Relaxed structures: Mg9In2Al

One point defect at a time was put into Mg9In2Al: Mg-on-In antisite; N interstitial. The perfect cell has 48 atoms. Its lattice was held, and the atoms relaxed.

A neutral Mg-on-In antisite in Mg9In2Al (P4/mmm), 48-atom cell, relaxed in r2SCAN:
{"group": "I4mm", "cell": {"a": 8.846, "c": 26.691}, "sites": [["Al", "2a", 0, 0, 0.2505], ["Al", "2a", 0, 0, 0.7496], ["Al", "4b", 0, 0.5, 0.2501], ["In", "2a", 0, 0, 0.0849], ["In", "2a", 0, 0, 0.5843], ["In", "2a", 0, 0, 0.9158], ["In", "4b", 0, 0.5, 0.0842], ["In", "4b", 0, 0.5, 0.4156], ["Mg", "2a", 0, 0, 0.4152], ["Mg", "8c", 0.2489, 0.2489, 0.9155], ["Mg", "8c", 0.2498, 0.2498, 0.7498], ["Mg", "8c", 0.2499, 0.2499, 0.0848], ["Mg", "8d", 0, 0.2496, 0.8298], ["Mg", "8d", 0, 0.2498, 0.0006], ["Mg", "8d", 0, 0.2503, 0.1697], ["Mg", "8d", 0, 0.2505, 0.5003], ["Mg", "8d", 0, 0.2505, 0.6695], ["Mg", "8d", 0, 0.2511, 0.33]]}

A neutral Mg-on-In antisite in Mg9In2Al (P4/mmm), 48-atom cell, relaxed in PBEsol:
{"group": "I4mm", "cell": {"a": 8.821, "c": 26.703}, "sites": [["Al", "2a", 0, 0, 0.2504], ["Al", "2a", 0, 0, 0.7496], ["Al", "4b", 0, 0.5, 0.2501], ["In", "2a", 0, 0, 0.0848], ["In", "2a", 0, 0, 0.5842], ["In", "2a", 0, 0, 0.9158], ["In", "4b", 0, 0.5, 0.0842], ["In", "4b", 0, 0.5, 0.4157], ["Mg", "2a", 0, 0, 0.4153], ["Mg", "8c", 0.2489, 0.2489, 0.9156], ["Mg", "8c", 0.2497, 0.2497, 0.7498], ["Mg", "8c", 0.2498, 0.2498, 0.0847], ["Mg", "8d", 0, 0.2496, 0.83], ["Mg", "8d", 0, 0.2497, 0.0006], ["Mg", "8d", 0, 0.2503, 0.1695], ["Mg", "8d", 0, 0.2504, 0.6694], ["Mg", "8d", 0, 0.2505, 0.5003], ["Mg", "8d", 0, 0.251, 0.3302]]}

A neutral N interstitial in Mg9In2Al (P4/mmm), 48-atom cell, relaxed in r2SCAN:
{"group": "I4mm", "cell": {"a": 8.846, "c": 26.691}, "sites": [["Al", "2a", 0, 0, 0.2499], ["Al", "2a", 0, 0, 0.7576], ["Al", "4b", 0, 0.5, 0.2484], ["In", "2a", 0, 0, 0.0847], ["In", "2a", 0, 0, 0.417], ["In", "2a", 0, 0, 0.5754], ["In", "2a", 0, 0, 0.9142], ["In", "4b", 0, 0.5, 0.0841], ["In", "4b", 0, 0.5, 0.4146], ["Mg", "8c", 0.2399, 0.2399, 0.2514], ["Mg", "8c", 0.2478, 0.2478, 0.9146], ["Mg", "8c", 0.2488, 0.2488, 0.5832], ["Mg", "8d", 0, 0.2374, 0.6705], ["Mg", "8d", 0, 0.2483, 0.3323], ["Mg", "8d", 0, 0.2483, 0.9997], ["Mg", "8d", 0, 0.2529, 0.829], ["Mg", "8d", 0, 0.2544, 0.1683], ["Mg", "8d", 0, 0.2547, 0.4977], ["N", "2a", 0, 0, 0.6876]]}

A neutral N interstitial in Mg9In2Al (P4/mmm), 48-atom cell, relaxed in PBEsol:
{"group": "I4mm", "cell": {"a": 8.821, "c": 26.703}, "sites": [["Al", "2a", 0, 0, 0.25], ["Al", "2a", 0, 0, 0.7581], ["Al", "4b", 0, 0.5, 0.2484], ["In", "2a", 0, 0, 0.0846], ["In", "2a", 0, 0, 0.417], ["In", "2a", 0, 0, 0.5759], ["In", "2a", 0, 0, 0.9144], ["In", "4b", 0, 0.5, 0.0839], ["In", "4b", 0, 0.5, 0.4146], ["Mg", "8c", 0.2411, 0.2411, 0.2513], ["Mg", "8c", 0.2482, 0.2482, 0.9148], ["Mg", "8c", 0.2492, 0.2492, 0.5831], ["Mg", "8d", 0, 0.2385, 0.67], ["Mg", "8d", 0, 0.2482, 0.3322], ["Mg", "8d", 0, 0.2484, 0.9996], ["Mg", "8d", 0, 0.2531, 0.8295], ["Mg", "8d", 0, 0.254, 0.1682], ["Mg", "8d", 0, 0.2546, 0.4977], ["N", "2a", 0, 0, 0.6877]]}
